Relaxed structures: CoIn2

In CoIn2, every Co atom was replaced by Ni, Cu or Rh. Each began in the structure of CoIn2, and the atoms and the lattice relaxed within its symmetry.

CoIn2 (P4/mmm), relaxed in AM05 (VASP):
{"group": "P4/mmm", "cell": {"a": 4.423, "c": 2.887}, "sites": [["Co", "1a", 0, 0, 0], ["In", "2e", 0, 0.5, 0.5]]}

CoIn2 (P4/mmm), relaxed in BEEF-vdW (VASP):
{"group": "P4/mmm", "cell": {"a": 4.531, "c": 2.957}, "sites": [["Co", "1a", 0, 0, 0], ["In", "2e", 0, 0.5, 0.5]]}

CoIn2 (P4/mmm), relaxed in r2SCAN+rVV10 (our DFT code):
{"group": "P4/mmm", "cell": {"a": 4.43, "c": 2.893}, "sites": [["Co", "1a", 0, 0, 0], ["In", "2e", 0, 0.5, 0.5]]}

CoIn2 (P4/mmm), relaxed in HSE06 (our DFT code):
{"group": "P4/mmm", "cell": {"a": 4.441, "c": 2.89}, "sites": [["Co", "1a", 0, 0, 0], ["In", "2e", 0, 0.5, 0.5]]}

NiIn2 (P4/mmm), unstable to distortion according to a learned potential, relaxed in AM05 (VASP):
{"group": "P4/mmm", "cell": {"a": 4.415, "c": 2.948}, "sites": [["In", "2e", 0, 0.5, 0.5], ["Ni", "1a", 0, 0, 0]]}

NiIn2 (P4/mmm), unstable to distortion according to a learned potential, relaxed in BEEF-vdW (VASP):
{"group": "P4/mmm", "cell": {"a": 4.528, "c": 3.039}, "sites": [["In", "2e", 0, 0.5, 0.5], ["Ni", "1a", 0, 0, 0]]}

NiIn2 (P4/mmm), unstable to distortion according to a learned potential, relaxed in r2SCAN+rVV10 (our DFT code):
{"group": "P4/mmm", "cell": {"a": 4.414, "c": 2.959}, "sites": [["In", "2e", 0, 0.5, 0.5], ["Ni", "1a", 0, 0, 0]]}

NiIn2 (P4/mmm), unstable to distortion according to a learned potential, relaxed in HSE06 (our DFT code):
{"group": "P4/mmm", "cell": {"a": 4.426, "c": 2.988}, "sites": [["In", "2e", 0, 0.5, 0.5], ["Ni", "1a", 0, 0, 0]]}

CuIn2 (P4/mmm), unstable to distortion according to a learned potential, relaxed in r2SCAN (our DFT code):
{"group": "P4/mmm", "cell": {"a": 4.491, "c": 3.138}, "sites": [["Cu", "1a", 0, 0, 0], ["In", "2e", 0, 0.5, 0.5]]}

CuIn2 (P4/mmm), unstable to distortion according to a learned potential, relaxed in PBEsol (our DFT code):
{"group": "P4/mmm", "cell": {"a": 4.465, "c": 3.119}, "sites": [["Cu", "1a", 0, 0, 0], ["In", "2e", 0, 0.5, 0.5]]}

CuIn2 (P4/mmm), unstable to distortion according to a learned potential, relaxed in AM05 (VASP):
{"group": "P4/mmm", "cell": {"a": 4.476, "c": 3.111}, "sites": [["Cu", "1a", 0, 0, 0], ["In", "2e", 0, 0.5, 0.5]]}

CuIn2 (P4/mmm), unstable to distortion according to a learned potential, relaxed in BEEF-vdW (VASP):
{"group": "P4/mmm", "cell": {"a": 4.616, "c": 3.264}, "sites": [["Cu", "1a", 0, 0, 0], ["In", "2e", 0, 0.5, 0.5]]}

CuIn2 (P4/mmm), unstable to distortion according to a learned potential, relaxed in r2SCAN+rVV10 (our DFT code):
{"group": "P4/mmm", "cell": {"a": 4.463, "c": 3.122}, "sites": [["Cu", "1a", 0, 0, 0], ["In", "2e", 0, 0.5, 0.5]]}

CuIn2 (P4/mmm), unstable to distortion according to a learned potential, relaxed in HSE06 (our DFT code):
{"group": "P4/mmm", "cell": {"a": 4.537, "c": 3.165}, "sites": [["Cu", "1a", 0, 0, 0], ["In", "2e", 0, 0.5, 0.5]]}

RhIn2 (P4/mmm), relaxed in AM05 (VASP):
{"group": "P4/mmm", "cell": {"a": 4.57, "c": 2.981}, "sites": [["In", "2e", 0, 0.5, 0.5], ["Rh", "1a", 0, 0, 0]]}

RhIn2 (P4/mmm), relaxed in BEEF-vdW (VASP):
{"group": "P4/mmm", "cell": {"a": 4.677, "c": 3.057}, "sites": [["In", "2e", 0, 0.5, 0.5], ["Rh", "1a", 0, 0, 0]]}

RhIn2 (P4/mmm), relaxed in HSE06 (our DFT code):
{"group": "P4/mmm", "cell": {"a": 4.583, "c": 3.002}, "sites": [["In", "2e", 0, 0.5, 0.5], ["Rh", "1a", 0, 0, 0]]}

RhIn2 (P4/mmm), held on the lattice of CoIn2, relaxed in AM05 (VASP):
{"group": "P4/mmm", "cell": {"a": 4.423, "c": 2.887}, "sites": [["In", "2e", 0, 0.5, 0.5], ["Rh", "1a", 0, 0, 0]]}

RhIn2 (P4/mmm), held on the lattice of CoIn2, relaxed in BEEF-vdW (VASP):
{"group": "P4/mmm", "cell": {"a": 4.532, "c": 2.957}, "sites": [["In", "2e", 0, 0.5, 0.5], ["Rh", "1a", 0, 0, 0]]}

RhIn2 (P4/mmm), held on the lattice of CoIn2, relaxed in r2SCAN+rVV10 (our DFT code):
{"group": "P4/mmm", "cell": {"a": 4.43, "c": 2.893}, "sites": [["In", "2e", 0, 0.5, 0.5], ["Rh", "1a", 0, 0, 0]]}

RhIn2 (P4/mmm), held on the lattice of CoIn2, relaxed in HSE06 (our DFT code):
{"group": "P4/mmm", "cell": {"a": 4.441, "c": 2.89}, "sites": [["In", "2e", 0, 0.5, 0.5], ["Rh", "1a", 0, 0, 0]]}
